Relaxed structures: Hg4ZnSe5

A uniaxial stress strained Hg4ZnSe5 along [0001]. Positive strain is tensile. Indices refer to the conventional cell of the ordered crystal (R3m). On the cubic axes of the simpler crystal in which Zn and Hg aren't told apart, [0001] is of the type <111>. The atoms and the rest of the lattice relaxed, so that the only stress is the imposed one.

Hg4ZnSe5 (R3m), -2% uniaxial strain along [0001], relaxed in PBEsol (VASP):
{"group": "R3m", "cell": {"a": 4.297, "c": 51.495}, "sites": [["Hg", "3a", 0, 0, 0.003], ["Hg", "3a", 0, 0, 0.1992], ["Hg", "3a", 0, 0, 0.6011], ["Hg", "3a", 0, 0, 0.797], ["Se", "3a", 0, 0, 0.1481], ["Se", "3a", 0, 0, 0.3535], ["Se", "3a", 0, 0, 0.55], ["Se", "3a", 0, 0, 0.7456], ["Se", "3a", 0, 0, 0.9519], ["Zn", "3a", 0, 0, 0.4007]]}

Hg4ZnSe5 (R3m), -2% uniaxial strain along [0001], relaxed in PBE (CP2K):
{"group": "R3m", "cell": {"a": 4.393, "c": 52.618}, "sites": [["Hg", "3a", 0, 0, 0.2029], ["Hg", "3a", 0, 0, 0.3989], ["Hg", "3a", 0, 0, 0.8008], ["Hg", "3a", 0, 0, 0.9971], ["Se", "3a", 0, 0, 0.0481], ["Se", "3a", 0, 0, 0.2542], ["Se", "3a", 0, 0, 0.45], ["Se", "3a", 0, 0, 0.6465], ["Se", "3a", 0, 0, 0.8519], ["Zn", "3a", 0, 0, 0.5996]]}

Hg4ZnSe5 (R3m), -1% uniaxial strain along [0001], relaxed in PBEsol (VASP):
{"group": "R3m", "cell": {"a": 4.283, "c": 52.021}, "sites": [["Hg", "3a", 0, 0, 0.0027], ["Hg", "3a", 0, 0, 0.1989], ["Hg", "3a", 0, 0, 0.6009], ["Hg", "3a", 0, 0, 0.7968], ["Se", "3a", 0, 0, 0.1483], ["Se", "3a", 0, 0, 0.3537], ["Se", "3a", 0, 0, 0.5502], ["Se", "3a", 0, 0, 0.7459], ["Se", "3a", 0, 0, 0.9521], ["Zn", "3a", 0, 0, 0.4005]]}

Hg4ZnSe5 (R3m), -1% uniaxial strain along [0001], relaxed in PBE (CP2K):
{"group": "R3m", "cell": {"a": 4.379, "c": 53.155}, "sites": [["Hg", "3a", 0, 0, 0.2031], ["Hg", "3a", 0, 0, 0.3991], ["Hg", "3a", 0, 0, 0.801], ["Hg", "3a", 0, 0, 0.9973], ["Se", "3a", 0, 0, 0.0479], ["Se", "3a", 0, 0, 0.254], ["Se", "3a", 0, 0, 0.4498], ["Se", "3a", 0, 0, 0.6463], ["Se", "3a", 0, 0, 0.8517], ["Zn", "3a", 0, 0, 0.5996]]}

Hg4ZnSe5 (R3m), +1% uniaxial strain along [0001], relaxed in PBEsol (VASP):
{"group": "R3m", "cell": {"a": 4.255, "c": 53.071}, "sites": [["Hg", "3a", 0, 0, 0.0023], ["Hg", "3a", 0, 0, 0.1985], ["Hg", "3a", 0, 0, 0.6004], ["Hg", "3a", 0, 0, 0.7964], ["Se", "3a", 0, 0, 0.1486], ["Se", "3a", 0, 0, 0.3541], ["Se", "3a", 0, 0, 0.5506], ["Se", "3a", 0, 0, 0.7463], ["Se", "3a", 0, 0, 0.9525], ["Zn", "3a", 0, 0, 0.4002]]}

Hg4ZnSe5 (R3m), +1% uniaxial strain along [0001], relaxed in PBE (CP2K):
{"group": "R3m", "cell": {"a": 4.353, "c": 54.228}, "sites": [["Hg", "3a", 0, 0, 0.0023], ["Hg", "3a", 0, 0, 0.1985], ["Hg", "3a", 0, 0, 0.6004], ["Hg", "3a", 0, 0, 0.7965], ["Se", "3a", 0, 0, 0.1485], ["Se", "3a", 0, 0, 0.3542], ["Se", "3a", 0, 0, 0.5504], ["Se", "3a", 0, 0, 0.7464], ["Se", "3a", 0, 0, 0.9524], ["Zn", "3a", 0, 0, 0.4004]]}

Hg4ZnSe5 (R3m), +2% uniaxial strain along [0001], relaxed in PBEsol (VASP):
{"group": "R3m", "cell": {"a": 4.242, "c": 53.597}, "sites": [["Hg", "3a", 0, 0, 0.2038], ["Hg", "3a", 0, 0, 0.3998], ["Hg", "3a", 0, 0, 0.8017], ["Hg", "3a", 0, 0, 0.9979], ["Se", "3a", 0, 0, 0.0474], ["Se", "3a", 0, 0, 0.2535], ["Se", "3a", 0, 0, 0.4492], ["Se", "3a", 0, 0, 0.6457], ["Se", "3a", 0, 0, 0.8512], ["Zn", "3a", 0, 0, 0.5999]]}

Hg4ZnSe5 (R3m), +2% uniaxial strain along [0001], relaxed in PBE (CP2K):
{"group": "R3m", "cell": {"a": 4.34, "c": 54.765}, "sites": [["Hg", "3a", 0, 0, 0.2036], ["Hg", "3a", 0, 0, 0.3997], ["Hg", "3a", 0, 0, 0.8017], ["Hg", "3a", 0, 0, 0.9978], ["Se", "3a", 0, 0, 0.0475], ["Se", "3a", 0, 0, 0.2534], ["Se", "3a", 0, 0, 0.4494], ["Se", "3a", 0, 0, 0.6457], ["Se", "3a", 0, 0, 0.8513], ["Zn", "3a", 0, 0, 0.5999]]}

Hg4ZnSe5 (R3m), +2% uniaxial strain along [0001], other dimensions held, relaxed in PBEsol (VASP):
{"group": "R3m", "cell": {"a": 4.269, "c": 53.597}, "sites": [["Hg", "3a", 0, 0, 0.2036], ["Hg", "3a", 0, 0, 0.3997], ["Hg", "3a", 0, 0, 0.8016], ["Hg", "3a", 0, 0, 0.9978], ["Se", "3a", 0, 0, 0.0475], ["Se", "3a", 0, 0, 0.2535], ["Se", "3a", 0, 0, 0.4494], ["Se", "3a", 0, 0, 0.6459], ["Se", "3a", 0, 0, 0.8512], ["Zn", "3a", 0, 0, 0.5999]]}

Hg4ZnSe5 (R3m), +2% uniaxial strain along [0001], other dimensions held, relaxed in PBE (CP2K):
{"group": "R3m", "cell": {"a": 4.366, "c": 54.765}, "sites": [["Hg", "3a", 0, 0, 0.2035], ["Hg", "3a", 0, 0, 0.3996], ["Hg", "3a", 0, 0, 0.8015], ["Hg", "3a", 0, 0, 0.9977], ["Se", "3a", 0, 0, 0.0476], ["Se", "3a", 0, 0, 0.2535], ["Se", "3a", 0, 0, 0.4494], ["Se", "3a", 0, 0, 0.6459], ["Se", "3a", 0, 0, 0.8513], ["Zn", "3a", 0, 0, 0.6]]}
